Relaxed structures from a DFT study of Sr on Al's site in AlAs (F-43m)

They can include metastable forms and reference structures, such as a clean host or a free molecule. Learned potentials proposed many of the starting structures, and made any amorphous part.

A periodic cell (Al26As27Sr, net moment 1 μB), relaxed in HSE06:
54
Lattice="-8.5181 0 8.5181 0 8.5181 8.5181 -8.5181 8.5181 0" pbc="T T T"
Al -5.696 2.954 2.815
Al -2.923 0.182 2.923
Al -8.553 5.64 2.984
As -4.251 4.337 4.25
As -7.104 7.151 4.26
As -9.918 10.033 4.29
Al -5.582 0.179 5.584
Al -2.813 2.956 5.694
Al -11.338 5.68 5.69
Al -5.692 5.717 5.686
Al -8.528 8.554 5.685
Al -8.54 2.793 5.754
As -7.096 4.273 7.094
As -9.926 7.119 7.097
As -4.269 7.149 7.099
As -12.732 10.031 7.107
As -7.101 9.983 7.099
As -9.898 12.916 7.128
Al -11.278 2.801 8.483
Al -5.742 2.809 8.54
Al -14.055 5.656 8.47
Al -8.515 5.68 8.515
Al -2.975 5.653 8.549
Al -11.338 8.553 8.499
Al -5.689 8.553 8.526
Al -8.514 11.411 8.512
Sr -8.505 16.215 8.558
As -9.934 4.271 9.933
As -7.097 7.117 9.927
As -12.767 7.155 9.924
As -15.647 9.911 9.897
As -9.926 9.984 9.925
As -4.295 10.031 9.919
As -12.839 12.717 9.94
As -7.129 12.914 9.897
As -10.417 15.317 10.42
Al -8.479 2.813 11.286
Al -11.335 5.725 11.333
Al -5.687 5.682 11.339
Al -14.214 8.596 11.331
Al -8.5 8.552 11.336
Al -11.367 11.357 11.369
As -7.107 10.026 12.732
As -15.605 12.725 12.712
As -9.926 7.154 12.762
As -12.768 9.924 12.779
As -12.77 15.626 12.772
As -9.94 12.706 12.851
Al -8.472 5.666 14.061
Al -11.324 8.589 14.224
Al -14.178 11.36 14.178
As -15.157 15.358 15.158
As -12.703 12.716 15.607
As -9.883 9.885 15.667

A periodic cell (Al26As27Sr, charge +1), relaxed in DD-RSH-CAM:
54
Lattice="-8.5181 0 8.5181 0 8.5181 8.5181 -8.5181 8.5181 0" pbc="T T T"
Al -5.737 3.063 2.785
Al -2.994 0.352 2.968
Al -8.615 5.67 3.056
As -4.268 4.379 4.251
As -7.124 7.162 4.28
As -9.936 10.074 4.356
Al -5.53 0.324 5.514
Al -2.801 3.062 5.721
Al -11.298 5.59 5.736
Al -5.72 5.72 5.703
Al -8.546 8.55 5.71
As -7.107 4.238 7.091
As -9.934 7.094 7.102
As -4.299 7.164 7.105
As -7.135 10.003 7.113
As -12.68 10.066 7.096
As -9.876 13.04 7.166
Al -13.993 5.677 8.423
Al -5.803 2.719 8.523
Al -8.525 5.643 8.51
Al -11.326 8.549 8.493
Al -5.731 8.552 8.525
Al -8.53 11.458 8.511
Sr -8.539 15.895 8.519
Al -3.075 5.671 8.6
As -15.746 9.761 9.811
As -9.945 4.241 9.929
As -7.117 7.094 9.918
As -12.756 7.161 9.915
As -9.921 9.998 9.906
As -4.379 10.079 9.912
As -12.882 12.626 9.924
As -7.183 13.036 9.859
As -10.576 15.392 10.561
Al -8.508 2.728 11.235
Al -5.751 5.588 11.281
Al -11.332 5.721 11.318
Al -8.507 8.549 11.309
Al -14.247 8.578 11.307
Al -11.384 11.317 11.372
As -9.931 7.164 12.74
As -7.111 10.065 12.664
As -15.631 12.638 12.675
As -12.765 15.457 12.747
As -12.787 9.886 12.771
As -9.938 12.63 12.868
Al -8.436 5.677 13.972
Al -11.324 8.579 14.232
Al -14.186 11.322 14.169
Al -8.539 11.238 14.306
As -15.02 15.407 15.002
As -12.695 12.642 15.613
As -9.83 9.764 15.73
Al -11.252 11.252 17.007

A periodic cell (Al26As27Sr, charge -1), relaxed in DD-RSH-CAM:
54
Lattice="-8.5181 0 8.5181 0 8.5181 8.5181 -8.5181 8.5181 0" pbc="T T T"
Al -5.687 2.873 2.828
Al -2.884 0.035 2.878
As -4.263 4.3 4.248
As -7.109 7.127 4.245
As -9.936 9.978 4.251
Al -5.648 0.036 5.64
Al -2.838 2.875 5.674
Al -5.692 5.707 5.677
Al -8.527 8.541 5.671
As -7.103 4.279 7.091
As -9.942 7.115 7.089
As -4.263 7.123 7.097
As -12.779 9.978 7.093
As -7.097 9.963 7.09
As -9.933 12.821 7.096
Al -5.694 2.856 8.527
Al -2.912 5.643 8.529
Al -8.519 5.692 8.515
Al -11.36 8.542 8.504
Al -5.679 8.539 8.522
Al -8.52 11.381 8.512
Sr -8.465 16.649 8.632
As -9.941 4.278 9.932
As -12.786 7.128 9.923
As -7.093 7.111 9.939
As -9.942 9.964 9.934
As -4.26 9.975 9.93
As -12.812 12.752 9.922
As -7.107 12.825 9.922
As -15.501 10.087 10.051
As -10.279 15.312 10.267
Al -8.499 2.862 11.345
Al -11.353 5.711 11.34
Al -8.512 8.538 11.352
Al -14.184 8.573 11.366
Al -11.369 11.372 11.365
Al -8.549 14.148 11.431
Al -14.183 14.205 11.364
As -15.621 12.762 12.746
As -9.936 7.126 12.773
As -12.764 9.933 12.787
As -7.104 9.975 12.771
As -9.928 12.736 12.825
As -12.779 15.664 12.783
Al -8.497 5.653 14.128
Al -11.345 8.564 14.207
Al -8.542 11.342 14.23
Al -14.184 11.372 14.183
Al -11.363 14.202 14.184
As -15.332 15.364 15.319
As -9.986 10 15.571
As -12.731 12.746 15.62
Al -11.327 11.35 17.009
Al -14.128 14.161 16.996

A periodic cell (Al26As27Sr, net moment 1 μB), relaxed in DD-RSH-CAM:
54
Lattice="-8.5181 0 8.5181 0 8.5181 8.5181 -8.5181 8.5181 0" pbc="T T T"
Al -5.696 2.955 2.815
Al -2.923 0.185 2.923
Al -8.551 5.642 2.983
As -4.251 4.338 4.25
As -7.103 7.152 4.26
As -9.917 10.035 4.291
Al -5.581 0.182 5.584
Al -2.813 2.957 5.694
Al -11.339 5.681 5.689
Al -5.692 5.717 5.686
Al -8.528 8.554 5.686
Al -8.541 2.792 5.755
As -7.096 4.273 7.094
As -9.927 7.118 7.097
As -4.269 7.151 7.098
As -12.731 10.032 7.108
As -7.101 9.983 7.098
As -9.897 12.916 7.129
Al -11.277 2.8 8.483
Al -5.743 2.808 8.54
Al -14.056 5.657 8.472
Al -8.514 5.68 8.515
Al -2.974 5.654 8.547
Al -11.337 8.553 8.499
Al -5.689 8.553 8.526
Al -8.514 11.41 8.512
Sr -8.505 16.2 8.559
As -9.934 4.271 9.933
As -7.096 7.117 9.927
As -12.767 7.156 9.924
As -15.653 9.906 9.891
As -9.927 9.984 9.925
As -4.296 10.033 9.918
As -12.839 12.718 9.939
As -7.13 12.914 9.896
As -10.42 15.315 10.424
Al -8.479 2.813 11.285
Al -11.335 5.726 11.333
Al -5.686 5.683 11.341
Al -14.215 8.597 11.33
Al -8.5 8.552 11.336
Al -11.367 11.357 11.369
As -7.108 10.027 12.731
As -15.606 12.726 12.712
As -9.927 7.156 12.762
As -12.768 9.924 12.779
As -12.77 15.63 12.772
As -9.939 12.707 12.851
Al -8.474 5.667 14.062
Al -11.322 8.591 14.226
Al -14.178 11.36 14.178
As -15.154 15.356 15.155
As -12.703 12.716 15.608
As -9.877 9.88 15.673
